Relaxed structures: Ca2NiWO6

Films of Ca2NiWO6 with (010) faces were cut to different thicknesses. Each has the bulk's composition, and bare surfaces. The in-plane lattice was held at the bulk's, and all atoms relaxed.

Ca2NiWO6 (P21/c), spin-polarized, relaxed in HSE06:
{"group": "P2_1/c", "cell": {"a": 5.387, "b": 5.546, "c": 9.354, "beta": 124.85}, "sites": [["Ca", "4e", 0.2353, 0.5521, 0.2476], ["Ni", "2a", 0, 0, 0], ["O", "4e", 0.1711, 0.6945, 0.957], ["O", "4e", 0.26, 0.2173, 0.9511], ["O", "4e", 0.3487, 0.5275, 0.7599], ["W", "2d", 0.5, 0, 0.5]]}

Ca2NiWO6 (P21/c), spin-polarized, relaxed in PBEsol:
{"group": "P2_1/c", "cell": {"a": 5.344, "b": 5.514, "c": 9.267, "beta": 124.73}, "sites": [["Ca", "4e", 0.2338, 0.5547, 0.2472], ["Ni", "2a", 0, 0, 0], ["O", "4e", 0.1659, 0.6963, 0.9562], ["O", "4e", 0.2579, 0.2135, 0.9509], ["O", "4e", 0.3469, 0.5266, 0.7565], ["W", "2d", 0.5, 0, 0.5]]}

Ca2NiWO6 (P21/c), spin-polarized, relaxed in r2SCAN:
{"group": "P2_1/c", "cell": {"a": 5.379, "b": 5.538, "c": 9.332, "beta": 124.82}, "sites": [["Ca", "4e", 0.2351, 0.553, 0.2476], ["Ni", "2a", 0, 0, 0], ["O", "4e", 0.1686, 0.6955, 0.9567], ["O", "4e", 0.2596, 0.2152, 0.9517], ["O", "4e", 0.3469, 0.5264, 0.7581], ["W", "2d", 0.5, 0, 0.5]]}

Ca2NiWO6 (P21/c), spin-polarized, relaxed in r2SCAN+rVV10:
{"group": "P2_1/c", "cell": {"a": 5.361, "b": 5.52, "c": 9.301, "beta": 124.8}, "sites": [["Ca", "4e", 0.2352, 0.5532, 0.2477], ["Ni", "2a", 0, 0, 0], ["O", "4e", 0.1675, 0.6955, 0.9565], ["O", "4e", 0.2598, 0.2142, 0.9519], ["O", "4e", 0.3466, 0.5259, 0.7576], ["W", "2d", 0.5, 0, 0.5]]}

The (010) surface of Ca2NiWO6 (P21/c), 8.3 Å film, spin-polarized, relaxed in HSE06:
30
Lattice="5.3875 0.008 0 -0.0537 7.6759 0 0 0 20.8693" pbc="T T F"
O 0.878 3.76 6.635
O 1.156 0.163 6.739
Ca 0.09 5.663 7.287
O 3.113 1.839 7.403
Ni 2.477 3.812 7.618
Ca 5.366 2.098 7.663
O 2.406 5.899 7.737
W 2.569 0.142 7.866
O 4.275 7.429 8.522
O 4.344 4.15 8.837
O 1.742 0.405 9.433
O 1.566 3.542 9.408
Ca 2.726 5.581 10.029
O 4.931 1.989 10.334
Ni 0 0 10.435
W -0.027 3.838 10.435
O 0.402 5.695 10.536
Ca 2.608 2.103 10.84
O 3.592 7.279 11.436
O 3.768 4.141 11.461
O 0.99 3.534 12.032
O 1.058 0.255 12.348
W 2.765 7.542 13.004
O 2.928 1.785 13.132
Ca -0.032 5.585 13.206
Ni 2.856 3.872 13.251
O 2.221 5.845 13.466
Ca 5.243 2.02 13.582
O 4.178 7.521 14.131
O 4.456 3.923 14.235

The (010) surface of Ca2NiWO6 (P21/c), 8.3 Å film, spin-polarized, relaxed in PBEsol:
30
Lattice="5.3437 -0.0001 0 -0.0647 7.6161 0 0 0 20.8693" pbc="T T F"
O 0.916 3.701 6.654
O 1.062 0.158 6.771
Ca 0.055 5.612 7.313
O 3.076 1.838 7.398
Ni 2.458 3.779 7.647
Ca 5.303 2.059 7.746
O 2.37 5.825 7.703
W 2.524 0.135 7.863
O 4.214 7.344 8.588
O 4.303 4.113 8.809
O 1.697 0.401 9.448
O 1.574 3.5 9.416
Ca 2.713 5.557 10
O 4.868 1.944 10.33
Ni 0 0 10.435
W -0.032 3.808 10.435
O 0.411 5.672 10.539
Ca 2.566 2.058 10.869
O 3.582 7.215 11.422
O 3.705 4.116 11.453
O 0.976 3.502 12.06
O 1.064 0.272 12.282
W 2.755 7.481 13.006
Ca -0.024 5.557 13.124
O 2.909 1.791 13.166
Ni 2.821 3.837 13.222
O 2.203 5.778 13.471
Ca 5.224 2.004 13.557
O 4.217 7.458 14.099
O 4.363 3.915 14.216

The (010) surface of Ca2NiWO6 (P21/c), 8.3 Å film, spin-polarized, relaxed in r2SCAN:
30
Lattice="5.3789 0.0051 0 -0.0577 7.6616 0 0 0 20.8693" pbc="T T F"
O 0.894 3.735 6.647
O 1.115 0.16 6.753
Ca 0.07 5.643 7.29
O 3.106 1.837 7.402
Ni 2.484 3.802 7.629
Ca 5.357 2.081 7.71
O 2.402 5.871 7.715
W 2.556 0.136 7.862
O 4.257 7.399 8.566
O 4.33 4.139 8.825
O 1.724 0.399 9.438
O 1.571 3.528 9.403
Ca 2.728 5.586 10.018
O 4.914 1.972 10.334
Ni 0 0 10.435
W -0.029 3.831 10.435
O 0.407 5.695 10.536
Ca 2.593 2.081 10.852
O 3.598 7.268 11.431
O 3.75 4.139 11.466
O 0.991 3.528 12.045
O 1.064 0.267 12.303
W 2.765 7.531 13.007
O 2.919 1.795 13.154
Ni 2.837 3.865 13.24
Ca -0.036 5.586 13.16
O 2.215 5.829 13.467
Ca 5.252 2.023 13.579
O 4.206 7.507 14.116
O 4.427 3.932 14.223

The (010) surface of Ca2NiWO6 (P21/c), 8.3 Å film, spin-polarized, relaxed in r2SCAN+rVV10:
30
Lattice="5.3612 0.0041 0 -0.0589 7.637 0 0 0 20.8693" pbc="T T F"
O 0.891 3.718 6.656
O 1.101 0.158 6.765
Ca 0.061 5.623 7.298
O 3.102 1.831 7.401
Ni 2.484 3.787 7.632
Ca -0.016 2.065 7.733
O 2.403 5.848 7.709
W 2.55 0.133 7.864
O 4.244 7.373 8.585
O 4.312 4.123 8.826
O 1.718 0.397 9.44
O 1.567 3.511 9.402
Ca 2.721 5.573 10.016
O 4.893 1.962 10.337
Ni 0 0 10.435
W -0.029 3.819 10.435
O 0.41 5.68 10.532
Ca 2.582 2.069 10.854
O 3.584 7.244 11.43
O 3.735 4.13 11.467
O 0.991 3.518 12.043
O 1.058 0.268 12.284
W 2.753 7.508 13.006
Ca -0.043 5.572 13.136
O 2.899 1.793 13.16
Ni 2.818 3.854 13.237
O 2.2 5.81 13.468
Ca 5.241 2.018 13.572
O 4.201 7.483 14.104
O 4.411 3.923 14.213

The (010) surface of Ca2NiWO6 (P21/c), 11.0 Å film, spin-polarized, relaxed in HSE06:
40
Lattice="5.3875 0.008 0 -0.0537 7.6759 0 0 0 23.6265" pbc="T T F"
O 1.322 0.087 6.587
O 0.928 3.742 6.659
Ca 0.161 5.651 7.283
O 3.1 1.861 7.456
Ca 0.007 2.007 7.528
Ni 2.495 3.812 7.715
W 2.604 0.119 7.847
O 2.386 5.877 7.927
O 4.36 7.462 8.324
O 4.337 4.116 8.816
O 1.703 0.418 9.365
O 1.562 3.516 9.485
Ca 2.632 5.648 10.249
O 4.879 1.96 10.288
W 5.301 3.779 10.367
Ni 5.252 7.677 10.366
O 0.331 5.681 10.478
Ca 2.592 1.974 10.884
O 3.78 4.114 11.512
O 3.605 7.339 11.571
O 1.114 0.272 12.115
O 0.938 3.497 12.055
Ca 5.259 5.816 12.743
O 3.052 1.847 13.149
Ni 2.585 3.835 13.26
O 2.158 5.794 13.338
W 2.581 7.613 13.259
Ca 5.353 1.814 13.377
O 4.229 7.357 14.142
O 4.37 4.26 14.261
O 1.67 0.274 14.811
O 1.693 3.621 15.303
O 5.106 2.043 15.699
W 5.271 3.961 15.779
Ni 5.161 7.654 15.911
Ca 2.673 5.849 16.099
O 0.38 5.695 16.17
Ca 2.882 1.817 16.344
O 3.989 3.929 17.04
O 3.595 7.584 16.967

The (010) surface of Ca2NiWO6 (P21/c), 11.0 Å film, spin-polarized, relaxed in PBEsol:
40
Lattice="5.3437 -0.0001 0 -0.0647 7.6161 0 0 0 23.6265" pbc="T T F"
O 1.096 0.111 6.713
O 0.934 3.685 6.679
Ca 0.078 5.595 7.337
O 3.077 1.823 7.39
Ca 5.311 2.006 7.686
Ni 2.465 3.77 7.694
W 2.527 0.112 7.847
O 2.361 5.801 7.78
O 4.228 7.342 8.555
O 4.301 4.096 8.812
O 1.673 0.413 9.403
O 1.602 3.484 9.461
Ca 2.723 5.62 10.118
O 4.854 1.929 10.259
Ni 5.287 0.002 10.393
W 5.304 3.757 10.395
O 0.407 5.659 10.48
Ca 2.615 1.968 10.885
O 3.754 4.114 11.507
O 3.601 7.255 11.566
O 1.115 0.306 12.119
O 0.962 3.447 12.06
Ca 5.255 5.776 12.741
O 3.111 1.851 13.146
Ni 2.583 3.81 13.234
W 2.599 7.566 13.232
O 2.15 5.737 13.367
Ca 0.083 1.812 13.509
O 4.312 4.221 14.224
O 4.242 7.292 14.166
O 1.662 0.288 14.815
O 1.589 3.534 15.072
O 5.065 1.993 15.847
W 5.166 3.92 15.78
Ca 2.607 5.814 15.94
Ni 5.104 7.578 15.932
O 0.372 5.631 16.236
Ca 2.782 1.787 16.289
O 3.736 3.919 16.914
O 3.573 7.492 16.948

The (010) surface of Ca2NiWO6 (P21/c), 11.0 Å film, spin-polarized, relaxed in r2SCAN:
40
Lattice="5.3789 0.0051 0 -0.0577 7.6616 0 0 0 23.6265" pbc="T T F"
O 1.213 0.107 6.647
O 0.925 3.72 6.669
Ca 0.114 5.633 7.297
O 3.098 1.846 7.432
Ca -0.003 2.012 7.619
Ni 2.493 3.801 7.697
W 2.573 0.116 7.848
O 2.381 5.849 7.847
O 4.309 7.418 8.45
O 4.326 4.119 8.814
O 1.694 0.408 9.387
O 1.581 3.504 9.459
Ca 2.687 5.648 10.179
O 4.881 1.951 10.271
W 5.315 3.779 10.379
Ni 5.25 7.663 10.374
O 0.371 5.681 10.477
Ca 2.611 1.977 10.88
O 3.777 4.122 11.511
O 3.616 7.314 11.571
O 1.117 0.289 12.115
O 0.956 3.481 12.055
Ca 5.272 5.81 12.747
O 3.09 1.853 13.149
W 2.597 7.607 13.248
Ni 2.589 3.83 13.252
Ca 0.026 1.814 13.447
O 2.162 5.779 13.356
O 4.355 4.241 14.239
O 4.242 7.337 14.167
O 1.666 0.286 14.813
O 1.648 3.585 15.177
O 5.099 2.021 15.779
W 5.233 3.95 15.778
Ni 5.153 7.634 15.929
Ca 2.657 5.846 16.008
O 0.38 5.675 16.195
Ca 2.832 1.805 16.329
O 3.874 3.94 16.979
O 3.585 7.554 16.958

The (010) surface of Ca2NiWO6 (P21/c), 11.0 Å film, spin-polarized, relaxed in r2SCAN+rVV10:
40
Lattice="5.3612 0.0041 0 -0.0589 7.637 0 0 0 23.6265" pbc="T T F"
O 1.172 0.111 6.679
O 0.915 3.704 6.679
Ca 0.095 5.613 7.31
O 3.094 1.834 7.423
Ca -0.004 2.008 7.657
Ni 2.488 3.786 7.694
O 2.377 5.826 7.825
W 2.557 0.114 7.853
O 4.279 7.382 8.5
O 4.308 4.109 8.82
O 1.689 0.407 9.396
O 1.582 3.489 9.456
Ca 2.698 5.636 10.161
O 4.865 1.944 10.27
W 5.305 3.769 10.385
Ni 5.236 7.639 10.381
O 0.385 5.666 10.479
Ca 2.609 1.972 10.88
O 3.766 4.117 11.513
O 3.608 7.287 11.573
O 1.115 0.296 12.114
O 0.957 3.466 12.054
Ca 5.26 5.792 12.746
O 3.095 1.85 13.148
Ni 2.585 3.818 13.245
W 2.595 7.586 13.241
O 2.155 5.76 13.357
Ca 0.047 1.815 13.466
O 4.34 4.227 14.23
O 4.233 7.31 14.17
O 1.657 0.288 14.806
O 1.628 3.561 15.126
O 5.087 2.01 15.801
W 5.208 3.935 15.773
Ni 5.139 7.606 15.933
Ca 2.647 5.829 15.97
O 0.384 5.65 16.203
Ca 2.805 1.796 16.317
O 3.823 3.932 16.947
O 3.566 7.524 16.947
